Crystal record: Y11Ni4In9 (Cmmm)

The starting structure is Materials Project mp-865689.

VASP relaxed the atoms and the lattice in PBE, with PBE PAW potentials (Ni_pv, Y_sv, In_d), a 520 eV cutoff, Gaussian smearing of 0.1 eV and 2×2×7 k-points along the computed cell's own vectors. The spins are collinear and spin–orbit coupling is left out, so no moment has an orbital part. An atom's moment is the part within a sphere round it, so the atoms' moments needn't add up to the cell's.

Computing times, on virtual CPUs of a shared Intel Xeon server
Method | k-points | Work | Runs | Total CPU time
PBE (VASP) | 2×2×7 | 1 cell of 24 atoms, relaxed | 5 | 10 h
A total includes any relaxation, mostly from another method's geometry, and further runs for band edges, spin states, other properties or references, whose cells and meshes can differ.

The PBE formation energy is against the pure elements, each relaxed by the same method, and has no fitted corrections. In a test on known compounds, such values lay typically 0.05 eV per atom from measured enthalpies, and over 0.18 in one case of ten. It doesn't show whether the crystal is stable against other compounds.

The crystal is orthorhombic (Cmmm). Its 24-atom cell in POSCAR format:
Y11Ni4In9
1.0
7.2364 -10.8611 0
7.2364 10.8611 0
0 0 3.6458
Ni Y In
4 11 9
Direct
0.2482 0.4497 0.5
0.7518 0.5503 0.5
0.4497 0.2482 0.5
0.5503 0.7518 0.5
0.0802 0.4169 0
0.9198 0.5831 0
0.4169 0.0802 0
0.5831 0.9198 0
0.6256 0.3744 0
0.3744 0.6256 0
0.8396 0.1604 0
0.1604 0.8396 0
0 0 0
0.312 0.312 0
0.688 0.688 0
0.8422 0.3682 0.5
0.1578 0.6318 0.5
0.3682 0.8422 0.5
0.6318 0.1578 0.5
0.0768 0.2194 0.5
0.9232 0.7806 0.5
0.2194 0.0768 0.5
0.7806 0.9232 0.5
0.5 0.5 0.5

Spin moments in μB, in the same order of atoms:
PBE: 0.00 0.00 0.00 0.00 0.00 0.00 0.00 0.00 0.00 0.00 0.00 0.00 0.00 0.00 0.00 0.00 0.00 0.00 0.00 0.00 0.00 0.00 0.00 0.00

Property | Method and value
Net spin moment of the 24-atom cell | PBE gives 0.00 μB
Formation energy | PBE gives −0.552 eV/atom
Volume | PBE gives 23.88 Å³ per atom

In PBE the state given has no atom with a moment of 0.1 μB or more, and no gap or one of under 0.1 eV. Its spins started with sizes of 1.5 μB on Ni. The crystal was first relaxed from a start with parallel spins, and two other patterns of signs were then tried at that geometry. Both ended with much the same moments as the first. An order that wasn't tried may lie lower. The relaxation kept the symmetry of the atoms and their starting spins. Any distortions of under 0.02 Å were then averaged out.